Relaxed structures: In2Sb2SeTe5

In In2Sb2SeTe5, every In atom was replaced by Sc, Ga or Bi. Each began in the structure of In2Sb2SeTe5, and the atoms and the lattice relaxed within its symmetry.

Sc2Sb2SeTe5 (Cm), relaxed in PBE+D3(BJ) (VASP):
{"group": "Cm", "cell": {"a": 20.015, "b": 4.106, "c": 7.187, "beta": 96.69}, "sites": [["Sb", "2a", 0.1037, 0, 0.7048], ["Sb", "2a", 0.3944, 0.5, 0.301], ["Sc", "2a", 0.0944, 0.5, 0.1939], ["Sc", "2a", 0.4128, 0, 0.7975], ["Se", "2a", 0.1711, 0.5, 0.9123], ["Te", "2a", 0.0005, 0, 0.0036], ["Te", "2a", 0.0031, 0.5, 0.4989], ["Te", "2a", 0.1777, 0, 0.3791], ["Te", "2a", 0.3176, 0, 0.0788], ["Te", "2a", 0.3246, 0.5, 0.6301]]}

Bi2Sb2SeTe5 (Cm), relaxed in PBE+D3(BJ) (VASP):
{"group": "Cm", "cell": {"a": 20.121, "b": 4.287, "c": 7.432, "beta": 96.8}, "sites": [["Bi", "2a", 0.0986, 0.5, 0.2001], ["Bi", "2a", 0.396, 0, 0.8067], ["Sb", "2a", 0.101, 0, 0.6982], ["Sb", "2a", 0.3995, 0.5, 0.2954], ["Se", "2a", 0.3234, 0, 0.1205], ["Te", "2a", 0.1869, 0, 0.3975], ["Te", "2a", 0.1871, 0.5, 0.8898], ["Te", "2a", 0.3116, 0.5, 0.5945], ["Te", "2a", 0.4968, 0, 0.5012], ["Te", "2a", 0.4991, 0.5, 0.9961]]}

Ga2Sb2SeTe5 (Cm), held on the lattice of In2Sb2SeTe5, relaxed in PBE+D3(BJ) (VASP):
{"group": "Cm", "cell": {"a": 19.592, "b": 4.225, "c": 7.284, "beta": 97.49}, "sites": [["Ga", "2a", 0.1181, 0.5, 0.2474], ["Ga", "2a", 0.395, 0, 0.8337], ["Sb", "2a", 0.0919, 0, 0.697], ["Sb", "2a", 0.3949, 0.5, 0.2809], ["Se", "2a", 0.3193, 0, 0.0916], ["Te", "2a", 0.0061, 0.5, 0.4379], ["Te", "2a", 0.1721, 0.5, 0.9204], ["Te", "2a", 0.1904, 0, 0.4048], ["Te", "2a", 0.3243, 0.5, 0.6207], ["Te", "2a", 0.4879, 0.5, 0.9656]]}
